Crystal record: Mo2Al (Cmcm)

This crystal was modelled from V2Al (Cmcm) by replacing V by Mo.

How was it computed?
The geometry is from r2SCAN (our DFT code, 500 eV cutoff) under symmetry constraints. Values from the hybrid HSE06 (our DFT code) follow a separate relaxation.

Computing times, on virtual CPUs of a shared AMD EPYC server
Method | k-points | One run
r2SCAN (our DFT code) | 9×9×8 | 57 s on 1 CPU
SCAN+rVV10 (VASP) | 9×9×8 | not given
r2SCAN+D3(BJ) (our DFT code) | 9×9×8 | 30 s on 1 CPU
HSE06 (our DFT code) | 7×7×7 | 41 s on 4 CPUs
One run is the wall time to compute the 6-atom cell from scratch, at fixed geometry with those k-points, plus any analysis of its bands, orbitals and charges, which differs between methods.

The plasma energy is the unscreened one, from the bands' slopes on the Fermi surface, which was sampled on a fine grid of its own, and not on the k-mesh. It is not the plasmon's energy, which is shifted by transitions between bands. Among metals that have been measured, Drude fits to optical data mostly come within 10% of such values for simple and noble metals. They are up to about 40% lower for transition metals and their compounds, and lower still for strongly correlated ones. The mean over directions is a root mean square. The resistivity is only the part that phonons cause in a perfect, ordered crystal, by the Boltzmann equation with harmonic phonons and no thermal expansion. In tests, half of 74 compounds measured 1.1 to 2 times r2SCAN's value, or 1.2 to 2.1 times PBEsol's, in part from their defects. A quarter measured more, carbides often several times as much, and a few about a third less than was computed. The mean over directions is the inverse of the mean conductivity, and is near a polycrystal's value. HSE06 tends to make a metal's bands too wide and its moments too large, so a GGA is often nearer to measurement.

Where are the atoms?
data_Mo2Al
_symmetry_space_group_name_H-M 'Cmcm'
_symmetry_Int_Tables_number 63
_cell_length_a 4.468
_cell_length_b 9.162
_cell_length_c 4.508
_cell_angle_alpha 90
_cell_angle_beta 90
_cell_angle_gamma 90
loop_
_atom_site_label
_atom_site_fract_x
_atom_site_fract_y
_atom_site_fract_z
Al1 0 0.4188 0.25
Mo1 0 0.0946 0.25
Mo2 0 0.7485 0.25

What does the calculation predict?
Property | r2SCAN | HSE06
Formation energy (eV/atom) | −0.139 | −0.139
Volume per atom (Å³) | 15.38 | 15.20
Resistivity from phonons at 300 K (mean over directions), in μΩ cm | 18.6 | n/a
Drude plasma energy (mean over directions), in eV | 5.28 | n/a

It has no band gap in r2SCAN, and the states at the Fermi level are mainly Mo d. It has none in HSE06 either.

What is known of its stability?
At 0 K, r2SCAN finds no imaginary vibration in a supercell of 288 atoms.